Relaxed structures: Y2MnNi4P3

In Y2MnNi4P3, one Mn atom in 4 was replaced by Fe or Re. All runs used one cell of 40 atoms, in which the atoms and the lattice relaxed.

Y2MnNi4P3 (P-4m2), spin-polarized, relaxed in r2SCAN+rVV10:
{"group": "P-4m2", "cell": {"a": 3.843, "c": 9.629}, "sites": [["Mn", "1a", 0, 0, 0], ["Ni", "1c", 0.5, 0.5, 0.5], ["Ni", "1d", 0, 0, 0.5], ["Ni", "2g", 0, 0.5, 0.8607], ["P", "1b", 0.5, 0.5, 0], ["P", "2g", 0, 0.5, 0.6309], ["Y", "2g", 0, 0.5, 0.2595]]}

Y2MnNi4P3 (P-4m2), spin-polarized, relaxed in HSE12s (doubtful):
{"group": "P-4m2", "cell": {"a": 3.845, "c": 9.828}, "sites": [["Mn", "1a", 0, 0, 0], ["Ni", "1c", 0.5, 0.5, 0.5], ["Ni", "1d", 0, 0, 0.5], ["Ni", "2g", 0, 0.5, 0.8519], ["P", "1b", 0.5, 0.5, 0], ["P", "2g", 0, 0.5, 0.6274], ["Y", "2g", 0, 0.5, 0.2692]]}

Fe substituting for Mn in Y2MnNi4P3 (P-4m2), 1 in 4, spin-polarized, relaxed in r2SCAN:
{"group": "I-4m2", "cell": {"a": 7.728, "c": 19.136}, "sites": [["Fe", "2a", 0, 0, 0], ["Mn", "2b", 0, 0, 0.5], ["Mn", "4f", 0, 0.5, 0.5007], ["Ni", "2c", 0, 0.5, 0.25], ["Ni", "2d", 0, 0.5, 0.75], ["Ni", "4e", 0, 0, 0.2498], ["Ni", "8h", 0.2498, 0.2502, 0.25], ["Ni", "8i", 0, 0.2453, 0.9325], ["Ni", "8i", 0, 0.25, 0.4309], ["P", "8g", 0.2491, 0.2491, 0.5], ["P", "8i", 0, 0.2498, 0.3155], ["P", "8i", 0, 0.2499, 0.8158], ["Y", "8i", 0, 0.2496, 0.1285], ["Y", "8i", 0, 0.2513, 0.6292]]}

Fe substituting for Mn in Y2MnNi4P3 (P-4m2), 1 in 4, spin-polarized, relaxed in PBEsol:
{"group": "I-4m2", "cell": {"a": 7.667, "c": 18.87}, "sites": [["Fe", "2a", 0, 0, 0], ["Mn", "2b", 0, 0, 0.5], ["Mn", "4f", 0, 0.5, 0.5003], ["Ni", "2c", 0, 0.5, 0.25], ["Ni", "2d", 0, 0.5, 0.75], ["Ni", "4e", 0, 0, 0.2497], ["Ni", "8h", 0.2498, 0.2502, 0.25], ["Ni", "8i", 0, 0.2476, 0.934], ["Ni", "8i", 0, 0.2501, 0.4326], ["P", "8g", 0.2487, 0.2487, 0.5], ["P", "8i", 0, 0.25, 0.8161], ["P", "8i", 0, 0.25, 0.3158], ["Y", "8i", 0, 0.2493, 0.1274], ["Y", "8i", 0, 0.2508, 0.6281]]}

Fe substituting for Mn in Y2MnNi4P3 (P-4m2), 1 in 4, spin-polarized, relaxed in r2SCAN+rVV10:
{"group": "I-4m2", "cell": {"a": 7.705, "c": 19.074}, "sites": [["Fe", "2a", 0, 0, 0], ["Mn", "2b", 0, 0, 0.5], ["Mn", "4f", 0, 0.5, 0.5007], ["Ni", "2c", 0, 0.5, 0.25], ["Ni", "2d", 0, 0.5, 0.75], ["Ni", "4e", 0, 0, 0.2498], ["Ni", "8h", 0.2498, 0.2502, 0.25], ["Ni", "8i", 0, 0.2453, 0.9326], ["Ni", "8i", 0, 0.25, 0.431], ["P", "8g", 0.249, 0.249, 0.5], ["P", "8i", 0, 0.2498, 0.3155], ["P", "8i", 0, 0.2499, 0.8159], ["Y", "8i", 0, 0.2497, 0.1284], ["Y", "8i", 0, 0.2512, 0.629]]}

Fe substituting for Mn in Y2MnNi4P3 (P-4m2), 1 in 4, spin-polarized, relaxed in HSE06:
{"group": "I-4m2", "cell": {"a": 7.71, "c": 19.387}, "sites": [["Fe", "2a", 0, 0, 0], ["Mn", "2b", 0, 0, 0.5], ["Mn", "4f", 0, 0.5, 0.5019], ["Ni", "2c", 0, 0.5, 0.25], ["Ni", "2d", 0, 0.5, 0.75], ["Ni", "4e", 0, 0, 0.2499], ["Ni", "8h", 0.2451, 0.2549, 0.25], ["Ni", "8i", 0, 0.2425, 0.9298], ["Ni", "8i", 0, 0.2508, 0.4294], ["P", "8g", 0.2492, 0.2492, 0], ["P", "8i", 0, 0.2467, 0.3161], ["P", "8i", 0, 0.2505, 0.8147], ["Y", "8i", 0, 0.2488, 0.1317], ["Y", "8i", 0, 0.2531, 0.633]]}

Fe substituting for Mn in Y2MnNi4P3 (P-4m2), 1 in 4, spin-polarized, relaxed in HSE12s (doubtful):
{"group": "I-4m2", "cell": {"a": 7.661, "c": 20.067}, "sites": [["Fe", "2a", 0, 0, 0], ["Mn", "2b", 0, 0, 0.5], ["Mn", "4f", 0, 0.5, 0.0046], ["Ni", "2c", 0, 0.5, 0.25], ["Ni", "2d", 0, 0.5, 0.75], ["Ni", "4e", 0, 0, 0.2493], ["Ni", "8h", 0.2495, 0.2505, 0.25], ["Ni", "8i", 0, 0.2463, 0.4241], ["Ni", "8i", 0, 0.252, 0.9275], ["P", "8g", 0.2453, 0.2453, 0.5], ["P", "8i", 0, 0.2448, 0.8137], ["P", "8i", 0, 0.2468, 0.3151], ["Y", "8i", 0, 0.2475, 0.1331], ["Y", "8i", 0, 0.2503, 0.6349]]}

Re substituting for Mn in Y2MnNi4P3 (P-4m2), 1 in 4, spin-polarized, relaxed in r2SCAN:
{"group": "I-4m2", "cell": {"a": 7.712, "c": 19.361}, "sites": [["Mn", "2b", 0, 0, 0.5], ["Mn", "4f", 0, 0.5, 0.5012], ["Ni", "2c", 0, 0.5, 0.25], ["Ni", "2d", 0, 0.5, 0.75], ["Ni", "4e", 0, 0, 0.2491], ["Ni", "8h", 0.2495, 0.2505, 0.25], ["Ni", "8i", 0, 0.2458, 0.9296], ["Ni", "8i", 0, 0.2497, 0.4306], ["P", "8g", 0.2494, 0.2494, 0], ["P", "8i", 0, 0.2489, 0.3153], ["P", "8i", 0, 0.2523, 0.8147], ["Re", "2a", 0, 0, 0], ["Y", "8i", 0, 0.2511, 0.6307], ["Y", "8i", 0, 0.2512, 0.1304]]}

Re substituting for Mn in Y2MnNi4P3 (P-4m2), 1 in 4, spin-polarized, relaxed in PBEsol:
{"group": "I-4m2", "cell": {"a": 7.645, "c": 19.152}, "sites": [["Mn", "2b", 0, 0, 0.5], ["Mn", "4f", 0, 0.5, 0.5007], ["Ni", "2c", 0, 0.5, 0.25], ["Ni", "2d", 0, 0.5, 0.75], ["Ni", "4e", 0, 0, 0.2492], ["Ni", "8h", 0.2496, 0.2504, 0.25], ["Ni", "8i", 0, 0.2498, 0.9306], ["Ni", "8i", 0, 0.25, 0.4319], ["P", "8g", 0.2495, 0.2495, 0.5], ["P", "8i", 0, 0.2492, 0.3156], ["P", "8i", 0, 0.2521, 0.8149], ["Re", "2a", 0, 0, 0], ["Y", "8i", 0, 0.2502, 0.6298], ["Y", "8i", 0, 0.2512, 0.1298]]}

Re substituting for Mn in Y2MnNi4P3 (P-4m2), 1 in 4, spin-polarized, relaxed in r2SCAN+rVV10:
{"group": "I-4m2", "cell": {"a": 7.688, "c": 19.306}, "sites": [["Mn", "2b", 0, 0, 0.5], ["Mn", "4f", 0, 0.5, 0.5012], ["Ni", "2c", 0, 0.5, 0.25], ["Ni", "2d", 0, 0.5, 0.75], ["Ni", "4e", 0, 0, 0.2491], ["Ni", "8h", 0.2495, 0.2505, 0.25], ["Ni", "8i", 0, 0.2461, 0.9296], ["Ni", "8i", 0, 0.2497, 0.4306], ["P", "8g", 0.2495, 0.2495, 0], ["P", "8i", 0, 0.2489, 0.3153], ["P", "8i", 0, 0.2523, 0.8147], ["Re", "2a", 0, 0, 0], ["Y", "8i", 0, 0.251, 0.6305], ["Y", "8i", 0, 0.2513, 0.1303]]}

Re substituting for Mn in Y2MnNi4P3 (P-4m2), 1 in 4, spin-polarized, relaxed in HSE06:
{"group": "I-4m2", "cell": {"a": 7.71, "c": 19.428}, "sites": [["Mn", "2b", 0, 0, 0.5], ["Mn", "4f", 0, 0.5, 0.5021], ["Ni", "2c", 0, 0.5, 0.25], ["Ni", "2d", 0, 0.5, 0.75], ["Ni", "4e", 0, 0, 0.2486], ["Ni", "8h", 0.2486, 0.2514, 0.25], ["Ni", "8i", 0, 0.2437, 0.9278], ["Ni", "8i", 0, 0.2505, 0.4294], ["P", "8g", 0.2453, 0.2453, 0], ["P", "8i", 0, 0.2485, 0.3148], ["P", "8i", 0, 0.2534, 0.814], ["Re", "2a", 0, 0, 0], ["Y", "8i", 0, 0.25, 0.132], ["Y", "8i", 0, 0.252, 0.6336]]}

Re substituting for Mn in Y2MnNi4P3 (P-4m2), 1 in 4, spin-polarized, relaxed in HSE12s (doubtful):
{"group": "I-4m2", "cell": {"a": 7.636, "c": 20.218}, "sites": [["Mn", "2b", 0, 0, 0.5], ["Mn", "4f", 0, 0.5, 0.0038], ["Ni", "2c", 0, 0.5, 0.25], ["Ni", "2d", 0, 0.5, 0.75], ["Ni", "4e", 0, 0, 0.2487], ["Ni", "8h", 0.2484, 0.2516, 0.25], ["Ni", "8i", 0, 0.2476, 0.4247], ["Ni", "8i", 0, 0.2568, 0.9243], ["P", "8g", 0.2459, 0.2459, 0], ["P", "8i", 0, 0.2464, 0.8122], ["P", "8i", 0, 0.2468, 0.3154], ["Re", "2a", 0, 0, 0], ["Y", "8i", 0, 0.2458, 0.1314], ["Y", "8i", 0, 0.2493, 0.6363]]}
